Relaxed structures: Cd3Zn2S5

The amount of P in Cd3Zn2S5 was varied, by putting it in place of one S atom (site 2 of 3) in cells of 30, 20 and 10 atoms. In each cell the atoms and the lattice relaxed.

Cd3Zn2S5 (C2), relaxed in r2SCAN:
{"group": "C2", "cell": {"a": 12.597, "b": 5.69, "c": 8.919, "beta": 134.36}, "sites": [["Cd", "2a", 0, 0.9991, 0], ["Cd", "4c", 0.094, 0.5, 0.7904], ["S", "2b", 0, 0.2144, 0.5], ["S", "4c", 0.1186, 0.7504, 0.3216], ["S", "4c", 0.2068, 0.2693, 0.1171], ["Zn", "4c", 0.1985, 0.9985, 0.5944]]}

Cd3Zn2S5 (C2), relaxed in r2SCAN+D4:
{"group": "C2", "cell": {"a": 12.544, "b": 5.669, "c": 8.883, "beta": 134.33}, "sites": [["Cd", "2a", 0, 0.9989, 0], ["Cd", "4c", 0.094, 0.5, 0.7902], ["S", "2b", 0, 0.2142, 0.5], ["S", "4c", 0.1187, 0.7504, 0.3217], ["S", "4c", 0.2067, 0.2695, 0.117], ["Zn", "4c", 0.1985, 0.9985, 0.5944]]}

P substituting for S (site 2 of 3) in Cd3Zn2S5 (C2), 6.67% P, relaxed in r2SCAN:
30
Lattice="-6.2731 0.03 -6.3679 6.3472 -0.0148 -6.442 -6.2799 -8.4685 0.0473" pbc="T T T"
S -1.77 -1.515 -12.066
Cd -3.732 -5.597 -11.446
S -5.696 -7.039 -10.714
Zn -1.176 -2.813 -10.218
S -3.075 -4.028 -9.564
Zn -5.001 -8.432 -8.961
Zn -4.995 -2.759 -8.979
S -0.499 -1.395 -8.482
S -6.774 -4.239 -8.408
Cd -8.751 -8.439 -7.687
Cd -2.425 -5.626 -7.709
S 1.917 -4.355 -7.183
S -4.365 -7.148 -7.112
S -4.372 -1.52 -7.089
Cd 0.099 -2.743 -6.401
Cd -12.526 -8.434 -6.337
Cd -6.261 -5.646 -6.347
S -8.162 -7.134 -5.59
S -1.793 -4.322 -5.624
Cd 2.511 -0.081 -5.108
Cd -3.741 -2.814 -5.006
S -5.733 -4.228 -4.303
P 0.531 -1.424 -4.315
Zn -1.203 -5.645 -3.797
Zn -1.229 -0.011 -3.817
S -3.123 -6.881 -3.207
S -3.163 -1.184 -3.152
Zn -5.028 -5.651 -2.577
S -6.816 -7.049 -2.006
Cd -2.478 -2.833 -1.339

P substituting for S (site 2 of 3) in Cd3Zn2S5 (C2), 6.67% P, relaxed in PBEsol:
30
Lattice="-6.2354 0.0209 -6.3167 6.2983 -0.0106 -6.3795 -6.2455 -8.4032 0.0383" pbc="T T T"
S -1.77 -1.499 -11.966
Cd -3.722 -5.559 -11.354
S -5.668 -6.99 -10.631
Zn -1.181 -2.793 -10.134
S -3.068 -4.005 -9.489
Zn -4.986 -8.374 -8.886
Zn -4.97 -2.747 -8.899
S -0.508 -1.391 -8.404
S -6.739 -4.208 -8.336
Cd -8.705 -8.379 -7.628
Cd -2.426 -5.587 -7.645
S -4.348 -7.093 -7.055
S 1.892 -4.315 -7.117
S -4.346 -1.509 -7.028
Cd -12.453 -8.377 -6.295
Cd -6.229 -5.608 -6.3
Cd 0.082 -2.725 -6.339
S -8.115 -7.083 -5.552
S -1.795 -4.29 -5.586
Cd 2.487 -0.075 -5.053
Cd -3.721 -2.797 -4.967
S -5.698 -4.2 -4.279
P 0.53 -1.411 -4.284
Zn -1.203 -5.596 -3.766
Zn -1.226 -0.014 -3.78
S -3.105 -6.828 -3.182
S -3.144 -1.186 -3.127
Zn -4.999 -5.61 -2.561
S -6.78 -6.996 -1.995
Cd -2.468 -2.814 -1.323

P substituting for S (site 2 of 3) in Cd3Zn2S5 (C2), 6.67% P, relaxed in r2SCAN+D4:
30
Lattice="-6.2447 0.0331 -6.3423 6.3239 -0.015 -6.4215 -6.2518 -8.433 0.0518" pbc="T T T"
S -1.755 -1.506 -12.022
Cd -3.71 -5.569 -11.4
S -5.666 -7.006 -10.672
Zn -1.165 -2.798 -10.18
S -3.057 -4.007 -9.526
Zn -4.975 -8.392 -8.924
Zn -4.971 -2.749 -8.943
S -0.493 -1.385 -8.45
S -6.74 -4.22 -8.372
Cd -8.712 -8.4 -7.656
Cd -2.409 -5.601 -7.679
S 1.914 -4.337 -7.157
S -4.341 -7.115 -7.081
S -4.351 -1.514 -7.061
Cd 0.104 -2.729 -6.381
Cd -12.468 -8.395 -6.309
Cd -6.231 -5.62 -6.319
S -8.126 -7.102 -5.565
S -1.778 -4.3 -5.602
Cd 2.502 -0.084 -5.092
Cd -3.721 -2.801 -4.985
S -5.706 -4.208 -4.283
P 0.529 -1.418 -4.296
Zn -1.196 -5.622 -3.781
Zn -1.225 -0.011 -3.804
S -3.109 -6.852 -3.195
S -3.151 -1.176 -3.137
Zn -5.006 -5.627 -2.565
S -6.785 -7.019 -1.995
Cd -2.465 -2.821 -1.335

P substituting for S (site 2 of 3) in Cd3Zn2S5 (C2), 10% P, spin-polarized, relaxed in r2SCAN:
20
Lattice="6.2844 -2.8522 -0.0372 -0.0465 2.8315 6.3825 -6.2776 -8.5414 0.0672" pbc="T T T"
Cd 0.003 -5.715 0.033
Cd -6.236 -8.505 0.08
S 4.435 -4.385 0.733
S -1.886 -7.222 0.78
Cd 2.507 -2.85 1.334
Cd -3.865 -5.712 1.372
P -5.775 -7.13 2.134
S 0.53 -4.281 2.064
Zn -1.251 -8.547 2.597
Zn -1.252 -2.849 2.604
S -3.156 -4.079 3.218
S 3.12 -1.223 3.19
Zn 1.225 -5.698 3.806
Zn 1.174 0.003 3.761
S -0.554 -7.128 4.357
S -0.56 -1.471 4.369
Cd 3.778 -2.85 5.022
Cd -2.542 -5.709 5.076
S 1.849 -4.377 5.628
S 1.823 1.281 5.63

P substituting for S (site 2 of 3) in Cd3Zn2S5 (C2), 10% P, spin-polarized, relaxed in PBEsol:
20
Lattice="6.232 -2.8244 -0.0318 -0.0394 2.8074 6.3385 -6.2292 -8.467 0.0593" pbc="T T T"
Cd -0.002 -5.663 0.032
Cd -6.188 -8.425 0.071
S 4.398 -4.343 0.726
S -1.875 -7.157 0.767
Cd 2.489 -2.822 1.326
Cd -3.834 -5.659 1.357
S 0.531 -4.244 2.045
P -5.725 -7.073 2.103
Zn -1.242 -8.467 2.576
Zn -1.24 -2.823 2.582
S -3.128 -4.051 3.191
S 3.099 -1.215 3.17
Zn 1.169 0.009 3.743
Zn 1.216 -5.648 3.781
S -0.553 -7.065 4.324
S -0.553 -1.458 4.341
Cd -2.52 -5.661 5.04
Cd 3.749 -2.819 4.992
S 1.837 -4.334 5.593
S 1.816 1.271 5.599

P substituting for S (site 2 of 3) in Cd3Zn2S5 (C2), 10% P, spin-polarized, relaxed in r2SCAN+D4:
20
Lattice="6.2539 -2.8415 -0.0389 -0.0483 2.8207 6.363 -6.2474 -8.5101 0.0696" pbc="T T T"
Cd 0.002 -5.694 0.034
Cd -6.207 -8.47 0.081
S 4.414 -4.371 0.729
S -1.879 -7.198 0.779
Cd 2.496 -2.839 1.331
Cd -3.848 -5.69 1.37
P -5.749 -7.107 2.129
S 0.528 -4.267 2.059
Zn -1.246 -8.514 2.591
Zn -1.245 -2.839 2.596
S -3.142 -4.064 3.208
S 3.105 -1.216 3.18
Zn 1.217 -5.677 3.795
Zn 1.167 0.004 3.752
S -0.554 -7.102 4.343
S -0.557 -1.468 4.356
Cd 3.759 -2.838 5.004
Cd -2.534 -5.69 5.06
S 1.839 -4.361 5.611
S 1.812 1.273 5.614

P substituting for S (site 2 of 3) in Cd3Zn2S5 (C2), 20% P, relaxed in r2SCAN:
10
Lattice="0.0336 -5.7113 0.0073 -6.299 2.8934 0.0617 0.0487 2.8638 -6.3867" pbc="T T T"
Cd -6.153 0.06 -6.293
S -1.822 1.368 -5.609
Cd -3.794 2.865 -5.011
P -5.738 1.466 -4.257
Zn -1.183 0.01 -3.803
S -3.107 -1.206 -3.154
Zn -5.032 0.035 -2.573
S -0.497 -4.288 -2.018
Cd -2.448 -2.827 -1.306
S -4.409 1.342 -0.722

P substituting for S (site 2 of 3) in Cd3Zn2S5 (C2), 20% P, relaxed in PBEsol:
10
Lattice="0.0267 -5.6703 0.0012 -6.251 2.8654 0.05 0.0374 2.8366 -6.3179" pbc="T T T"
Cd -6.13 0.044 -6.239
S -1.825 1.351 -5.561
Cd -3.773 2.84 -4.96
P -5.699 1.445 -4.233
Zn -1.183 0.01 -3.768
S -3.086 -1.208 -3.131
Zn -4.998 0.021 -2.554
S -0.505 -4.26 -2.001
Cd -2.441 -2.814 -1.298
S -4.38 1.328 -0.722

P substituting for S (site 2 of 3) in Cd3Zn2S5 (C2), 20% P, relaxed in r2SCAN+D4:
10
Lattice="0.0317 -5.6892 0.0025 -6.2787 2.8803 0.063 0.0486 2.8475 -6.3549" pbc="T T T"
Cd -6.135 0.052 -6.263
S -1.818 1.357 -5.585
Cd -3.78 2.848 -4.98
P -5.722 1.457 -4.24
Zn -1.18 0.006 -3.786
S -3.097 -1.201 -3.142
Zn -5.015 0.03 -2.56
S -0.497 -4.273 -2.014
Cd -2.442 -2.819 -1.303
S -4.397 1.333 -0.719
